ZrTi7N4 (Cm)

The starting structure is that of Ti2N (P4_2/mnm), with 1/8 of the Ti replaced by Zr in one ordered arrangement.

The geometry is from PBEsol (VASP, 520 eV cutoff) under symmetry constraints. Single-point runs followed with r2SCAN (VASP). Values from the machine-learned potential PET-OMat-S follow a separate relaxation.

Computing times, on virtual CPUs of a shared server
Method | k-points | One run
PBEsol (VASP) | 6×6×6 | 3.6 min on 8 CPUs
r2SCAN (VASP) | 6×6×6 | 7.2 min on 6 CPUs
PET-OMat-S | n/a | under 1 s on 1 CPU
One run is the wall time to compute the 12-atom cell from scratch, at fixed geometry with those k-points, plus any analysis of its bands, orbitals and charges, which differs between methods.

The density of states is a broadened average over interpolated bands, and can be 20% or more from the value at the Fermi level itself.

The crystal is monoclinic (Cm). Its primitive cell in fractional coordinates:
a, b, c = 5.828, 5.828, 4.971 Å; α, β, γ = 88.73°, 88.73°, 62.93°
N 0.5015 0.9906 0.4921
N 0 0 0.9967
N 0.9906 0.5015 0.4921
N 0.5056 0.5056 0.0143
Ti 0.6535 0.1445 0.2017
Ti 0.6486 0.6486 0.2997
Ti 0.3517 0.8517 0.7999
Ti 0.852 0.852 0.7003
Ti 0.1445 0.6535 0.2017
Ti 0.1469 0.1469 0.2944
Ti 0.8517 0.3517 0.7999
Zr 0.3535 0.3535 0.7071

Property | Method and value
Formation energy (eV/atom) | PBEsol gives −1.448, PET-OMat-S gives −1.330
Volume per atom (Å³) | PBEsol gives 12.52, PET-OMat-S gives 12.94
Bulk modulus (GPa) | PET-OMat-S gives 191
Density of states within 0.4 eV of E_F (states/eV per atom) | PBEsol gives 0.52, r2SCAN gives 0.46

It has no band gap in PBEsol, and the states at the Fermi level are mainly Ti d.

At 0 K, PET-OMat-S finds no imaginary vibration in a supercell of 24 atoms.